Relaxed structures: IrGe

Films of IrGe with (100) faces were cut to different thicknesses. Each has the bulk's composition, and bare surfaces. The in-plane lattice was held at the bulk's, and all atoms relaxed.

IrGe (Pnma), relaxed in r2SCAN+D3(BJ):
{"group": "Pnma", "cell": {"a": 5.555, "b": 3.55, "c": 6.253}, "sites": [["Ge", "4c", 0.1917, 0.25, 0.4222], ["Ir", "4c", 0.0023, 0.25, 0.7922]]}

The (100) surface of IrGe (Pnma), 5.6 Å film, relaxed in r2SCAN:
8
Lattice="3.5805 0 0 0 6.2804 0 0 0 17.8891" pbc="T T F"
Ge 2.685 5.796 6.542
Ir 0.895 4.494 7.533
Ir 2.685 1.759 7.582
Ge 0.895 0.511 8.615
Ge 2.685 3.652 9.274
Ir 0.895 4.899 10.307
Ir 2.685 1.354 10.356
Ge 0.895 2.656 11.347

The (100) surface of IrGe (Pnma), 5.6 Å film, relaxed in PBEsol:
8
Lattice="3.559 0 0 0 6.2469 0 0 0 17.8891" pbc="T T F"
Ge 2.669 5.76 6.576
Ir 2.669 1.811 7.564
Ir 0.89 4.4 7.561
Ge 0.89 0.524 8.595
Ge 2.669 3.647 9.294
Ir 2.669 1.276 10.328
Ir 0.89 4.934 10.325
Ge 0.89 2.636 11.313

The (100) surface of IrGe (Pnma), 8.3 Å film, relaxed in r2SCAN:
12
Lattice="3.5805 0 0 0 6.2804 0 0 0 20.6643" pbc="T T F"
Ge 2.685 5.766 6.669
Ir 2.685 1.813 7.603
Ir 0.895 4.38 7.582
Ge 0.895 0.507 8.577
Ge 2.685 3.637 9.287
Ir 0.895 4.995 10.307
Ir 2.685 1.285 10.357
Ge 0.895 2.644 11.377
Ge 2.685 5.773 12.087
Ir 2.685 1.9 13.082
Ir 0.895 4.468 13.061
Ge 0.895 0.514 13.995

The (100) surface of IrGe (Pnma), 8.3 Å film, relaxed in PBEsol:
12
Lattice="3.559 0 0 0 6.2469 0 0 0 20.6643" pbc="T T F"
Ge 2.669 5.724 6.677
Ir 2.669 1.82 7.58
Ir 0.89 4.303 7.597
Ge 0.89 0.504 8.577
Ge 2.669 3.616 9.3
Ir 2.669 1.255 10.339
Ir 0.89 4.992 10.326
Ge 0.89 2.631 11.365
Ge 2.669 5.743 12.087
Ir 2.669 1.944 13.067
Ir 0.89 4.427 13.084
Ge 0.89 0.523 13.987

The (100) surface of IrGe (Pnma), 11.1 Å film, relaxed in r2SCAN:
16
Lattice="3.5805 0 0 0 6.2804 0 0 0 23.4395" pbc="T T F"
Ge 2.685 5.774 6.675
Ir 2.685 1.819 7.589
Ir 0.895 4.396 7.593
Ge 0.895 0.521 8.584
Ge 2.685 3.639 9.29
Ir 2.685 1.32 10.346
Ir 0.895 4.997 10.315
Ge 0.895 2.656 11.392
Ge 2.685 5.796 12.047
Ir 2.685 1.857 13.124
Ir 0.895 4.461 13.094
Ge 0.895 0.498 14.149
Ge 2.685 3.661 14.856
Ir 2.685 1.256 15.847
Ir 0.895 4.959 15.851
Ge 0.895 2.633 16.764

The (100) surface of IrGe (Pnma), 11.1 Å film, relaxed in PBEsol:
16
Lattice="3.559 0 0 0 6.2469 0 0 0 23.4395" pbc="T T F"
Ge 2.669 5.74 6.688
Ir 2.669 1.832 7.571
Ir 0.89 4.327 7.613
Ge 0.89 0.522 8.586
Ge 2.669 3.623 9.306
Ir 2.669 1.298 10.329
Ir 0.89 4.998 10.335
Ge 0.89 2.648 11.386
Ge 2.669 5.771 12.054
Ir 2.669 1.874 13.105
Ir 0.89 4.422 13.11
Ge 0.89 0.5 14.133
Ge 2.669 3.646 14.854
Ir 2.669 1.203 15.827
Ir 0.89 4.955 15.868
Ge 0.89 2.616 16.751

The (100) surface of IrGe (Pnma), 13.9 Å film, relaxed in r2SCAN:
20
Lattice="3.5805 0 0 0 6.2804 0 0 0 26.2147" pbc="T T F"
Ge 2.685 5.75 6.67
Ir 2.685 1.795 7.583
Ir 0.895 4.372 7.588
Ge 0.895 0.497 8.579
Ge 2.685 3.616 9.298
Ir 2.685 1.295 10.332
Ir 0.895 4.976 10.31
Ge 0.895 2.628 11.409
Ge 2.685 5.793 12.056
Ir 2.685 1.832 13.123
Ir 0.895 4.448 13.092
Ge 0.895 0.487 14.159
Ge 2.685 3.653 14.806
Ir 2.685 1.304 15.905
Ir 0.895 4.986 15.883
Ge 0.895 2.664 16.917
Ge 2.685 5.784 17.635
Ir 2.685 1.909 18.627
Ir 0.895 4.485 18.632
Ge 0.895 0.53 19.545

The (100) surface of IrGe (Pnma), 13.9 Å film, relaxed in PBEsol:
20
Lattice="3.559 0 0 0 6.2469 0 0 0 26.2147" pbc="T T F"
Ge 2.669 5.709 6.687
Ir 2.669 1.802 7.568
Ir 0.89 4.295 7.612
Ge 0.89 0.49 8.584
Ge 2.669 3.594 9.317
Ir 2.669 1.265 10.317
Ir 0.89 4.97 10.335
Ge 0.89 2.614 11.4
Ge 2.669 5.761 12.064
Ir 2.669 1.843 13.103
Ir 0.89 4.404 13.111
Ge 0.89 0.486 14.15
Ge 2.669 3.633 14.815
Ir 2.669 1.277 15.88
Ir 0.89 4.982 15.897
Ge 0.89 2.653 16.898
Ge 2.669 5.757 17.63
Ir 2.669 1.952 18.603
Ir 0.89 4.445 18.646
Ge 0.89 0.538 19.528

The (100) surface of IrGe (Pnma), 13.9 Å film, relaxed in r2SCAN+D3(BJ):
20
Lattice="3.55 0 0 0 6.2529 0 0 0 26.2147" pbc="T T F"
Ge 2.663 5.725 6.663
Ir 2.663 1.795 7.57
Ir 0.888 4.329 7.594
Ge 0.888 0.487 8.577
Ge 2.663 3.592 9.311
Ir 2.663 1.275 10.325
Ir 0.888 4.964 10.32
Ge 0.888 2.622 11.4
Ge 2.663 5.772 12.065
Ir 2.663 1.836 13.114
Ir 0.888 4.417 13.1
Ge 0.888 0.481 14.15
Ge 2.663 3.631 14.814
Ir 2.663 1.289 15.895
Ir 0.888 4.978 15.889
Ge 0.888 2.661 16.904
Ge 2.663 5.766 17.638
Ir 2.663 1.924 18.621
Ir 0.888 4.458 18.645
Ge 0.888 0.528 19.552
